Relaxed structures: Mg2ZnHg3Se3Te3

In Mg2ZnHg3Se3Te3, every Zn atom was replaced by Be, Sn or Pb. Each began in the structure of Mg2ZnHg3Se3Te3, and the atoms and the lattice relaxed within its symmetry.

Mg2ZnHg3Se3Te3 (Cm), relaxed in HISS:
{"group": "Cm", "cell": {"a": 7.611, "b": 13.187, "c": 7.581, "beta": 109.58}, "sites": [["Hg", "2a", 0.4844, 0, 0.461], ["Hg", "4b", 0.4892, 0.3363, 0.4617], ["Mg", "4b", 0.0008, 0.3331, 0.0038], ["Se", "2a", 0.3508, 0, 0.0891], ["Se", "4b", 0.3689, 0.3399, 0.0902], ["Te", "2a", 0.3708, 0.5, 0.6202], ["Te", "4b", 0.3727, 0.1682, 0.6121], ["Zn", "2a", 0.4975, 0.5, 0.994]]}

Mg2BeHg3Se3Te3 (Cm), relaxed in PBEsol:
{"group": "Cm", "cell": {"a": 7.478, "b": 12.987, "c": 7.455, "beta": 109.55}, "sites": [["Be", "2a", 0.001, 0, 0.001], ["Hg", "2a", 0.0188, 0.5, 0.5434], ["Hg", "4b", 0.0119, 0.156, 0.5422], ["Mg", "4b", 0.4982, 0.1672, 0.9928], ["Se", "2a", 0.1725, 0.5, 0.9208], ["Se", "4b", 0.1233, 0.1485, 0.9176], ["Te", "2a", 0.1261, 0, 0.3547], ["Te", "4b", 0.1241, 0.3286, 0.3876]]}

Mg2BeHg3Se3Te3 (Cm), relaxed in r2SCAN:
{"group": "Cm", "cell": {"a": 7.51, "b": 13.042, "c": 7.546, "beta": 109.34}, "sites": [["Be", "2a", 0.4989, 0.5, 0.9993], ["Hg", "2a", 0.4816, 0, 0.4566], ["Hg", "4b", 0.4879, 0.3443, 0.4574], ["Mg", "4b", 0.0008, 0.333, 0.0039], ["Se", "2a", 0.3299, 0, 0.0809], ["Se", "4b", 0.3762, 0.3505, 0.0838], ["Te", "2a", 0.3747, 0.5, 0.6464], ["Te", "4b", 0.3759, 0.1713, 0.6132]]}

Mg2BeHg3Se3Te3 (Cm), relaxed in HISS:
{"group": "Cm", "cell": {"a": 7.493, "b": 13.006, "c": 7.485, "beta": 109.52}, "sites": [["Be", "2a", 0.002, 0, 0.0008], ["Hg", "2a", 0.015, 0.5, 0.5418], ["Hg", "4b", 0.0119, 0.1573, 0.5409], ["Mg", "4b", 0.5, 0.1671, 0.9966], ["Se", "2a", 0.1704, 0.5, 0.9175], ["Se", "4b", 0.1238, 0.1492, 0.915], ["Te", "2a", 0.1243, 0, 0.3566], ["Te", "4b", 0.1251, 0.3295, 0.3892]]}

Mg2SnHg3Se3Te3 (Cm), relaxed in PBEsol:
{"group": "Cm", "cell": {"a": 7.939, "b": 13.646, "c": 7.423, "beta": 111.15}, "sites": [["Hg", "2a", 0.0038, 0.5, 0.4706], ["Hg", "4b", 0.4795, 0.3306, 0.4641], ["Mg", "4b", 0.4979, 0.1675, 0.9961], ["Se", "2a", 0.4025, 0, 0.0859], ["Se", "4b", 0.3413, 0.3184, 0.0774], ["Sn", "2a", 0.0246, 0, 0.0583], ["Te", "2a", 0.3822, 0.5, 0.6247], ["Te", "4b", 0.358, 0.1631, 0.5927]]}

Mg2SnHg3Se3Te3 (Cm), relaxed in r2SCAN:
{"group": "Cm", "cell": {"a": 7.98, "b": 13.718, "c": 7.521, "beta": 110.98}, "sites": [["Hg", "2a", 0.0034, 0.5, 0.4694], ["Hg", "4b", 0.4798, 0.329, 0.4636], ["Mg", "4b", 0.4978, 0.1672, 0.9953], ["Se", "2a", 0.4059, 0, 0.0877], ["Se", "4b", 0.3404, 0.3165, 0.0792], ["Sn", "2a", 0.0213, 0, 0.0516], ["Te", "2a", 0.3826, 0.5, 0.624], ["Te", "4b", 0.3587, 0.1626, 0.5954]]}

Mg2SnHg3Se3Te3 (Cm), relaxed in HISS:
{"group": "Cm", "cell": {"a": 7.941, "b": 13.667, "c": 7.483, "beta": 110.93}, "sites": [["Hg", "2a", 0.4994, 0, 0.4688], ["Hg", "4b", 0.4821, 0.3296, 0.4645], ["Mg", "4b", 0.498, 0.1672, 0.9959], ["Se", "2a", 0.4059, 0, 0.0898], ["Se", "4b", 0.3418, 0.3167, 0.0827], ["Sn", "2a", 0.0192, 0, 0.0462], ["Te", "2a", 0.379, 0.5, 0.6189], ["Te", "4b", 0.3596, 0.1635, 0.595]]}

Mg2PbHg3Se3Te3 (Cm), relaxed in PBEsol:
{"group": "Cm", "cell": {"a": 7.926, "b": 13.694, "c": 7.498, "beta": 110.78}, "sites": [["Hg", "2a", 0.0016, 0.5, 0.4708], ["Hg", "4b", 0.4806, 0.3285, 0.4635], ["Mg", "4b", 0.4983, 0.1667, 0.997], ["Pb", "2a", 0.0199, 0, 0.0477], ["Se", "2a", 0.4068, 0, 0.0908], ["Se", "4b", 0.3412, 0.3148, 0.0825], ["Te", "2a", 0.3791, 0.5, 0.6113], ["Te", "4b", 0.3595, 0.1628, 0.5966]]}

Mg2PbHg3Se3Te3 (Cm), relaxed in r2SCAN:
{"group": "Cm", "cell": {"a": 7.97, "b": 13.768, "c": 7.582, "beta": 110.71}, "sites": [["Hg", "2a", 0.4971, 0, 0.5296], ["Hg", "4b", 0.02, 0.1728, 0.5371], ["Mg", "4b", 0.0021, 0.3334, 0.0039], ["Pb", "2a", 0.4811, 0.5, 0.9543], ["Se", "2a", 0.0906, 0.5, 0.9085], ["Se", "4b", 0.1602, 0.1867, 0.917], ["Te", "2a", 0.1195, 0, 0.3882], ["Te", "4b", 0.1403, 0.3377, 0.4018]]}

Mg2PbHg3Se3Te3 (Cm), relaxed in HISS:
{"group": "Cm", "cell": {"a": 7.923, "b": 13.712, "c": 7.559, "beta": 110.59}, "sites": [["Hg", "2a", 0.0017, 0.5, 0.5305], ["Hg", "4b", 0.0168, 0.1722, 0.536], ["Mg", "4b", 0.002, 0.3335, 0.003], ["Pb", "2a", 0.485, 0.5, 0.9632], ["Se", "2a", 0.0922, 0.5, 0.9061], ["Se", "4b", 0.1583, 0.1865, 0.9125], ["Te", "2a", 0.1235, 0, 0.3947], ["Te", "4b", 0.1385, 0.3368, 0.4013]]}

Mg2SnHg3Se3Te3 (Cm), held on the lattice of Mg2ZnHg3Se3Te3, relaxed in HSE06:
{"group": "Cm", "cell": {"a": 7.645, "b": 13.246, "c": 7.628, "beta": 109.53}, "sites": [["Hg", "2a", 0.4949, 0, 0.5346], ["Hg", "4b", 0.0249, 0.1692, 0.5449], ["Mg", "4b", 0.0073, 0.3331, 0.0152], ["Se", "2a", 0.0863, 0.5, 0.9019], ["Se", "4b", 0.1589, 0.1851, 0.9126], ["Sn", "2a", 0.4781, 0.5, 0.9495], ["Te", "2a", 0.1124, 0, 0.3678], ["Te", "4b", 0.1398, 0.337, 0.4004]]}

Mg2SnHg3Se3Te3 (Cm), held on the lattice of Mg2ZnHg3Se3Te3, relaxed in PBEsol:
{"group": "Cm", "cell": {"a": 7.597, "b": 13.165, "c": 7.553, "beta": 109.59}, "sites": [["Hg", "2a", 0.4838, 0, 0.5275], ["Hg", "4b", 0.0305, 0.1672, 0.5484], ["Mg", "4b", 0.0113, 0.3331, 0.02], ["Se", "2a", 0.0836, 0.5, 0.899], ["Se", "4b", 0.1613, 0.1832, 0.9181], ["Sn", "2a", 0.4695, 0.5, 0.9307], ["Te", "2a", 0.103, 0, 0.3557], ["Te", "4b", 0.1436, 0.3373, 0.4071]]}

Mg2SnHg3Se3Te3 (Cm), held on the lattice of Mg2ZnHg3Se3Te3, relaxed in r2SCAN:
{"group": "Cm", "cell": {"a": 7.632, "b": 13.224, "c": 7.632, "beta": 109.47}, "sites": [["Hg", "2a", 0.4885, 0, 0.5329], ["Hg", "4b", 0.0293, 0.1687, 0.5472], ["Mg", "4b", 0.0086, 0.3332, 0.0181], ["Se", "2a", 0.0834, 0.5, 0.9016], ["Se", "4b", 0.1604, 0.1852, 0.9157], ["Sn", "2a", 0.474, 0.5, 0.9398], ["Te", "2a", 0.1068, 0, 0.3588], ["Te", "4b", 0.1421, 0.3377, 0.4027]]}

Mg2SnHg3Se3Te3 (Cm), held on the lattice of Mg2ZnHg3Se3Te3, relaxed in HISS:
{"group": "Cm", "cell": {"a": 7.611, "b": 13.187, "c": 7.582, "beta": 109.58}, "sites": [["Hg", "2a", 0.4949, 0, 0.5346], ["Hg", "4b", 0.0249, 0.1687, 0.5446], ["Mg", "4b", 0.0077, 0.3329, 0.0158], ["Se", "2a", 0.0849, 0.5, 0.9015], ["Se", "4b", 0.159, 0.185, 0.9122], ["Sn", "2a", 0.4771, 0.5, 0.9474], ["Te", "2a", 0.1126, 0, 0.3668], ["Te", "4b", 0.1403, 0.3369, 0.4023]]}
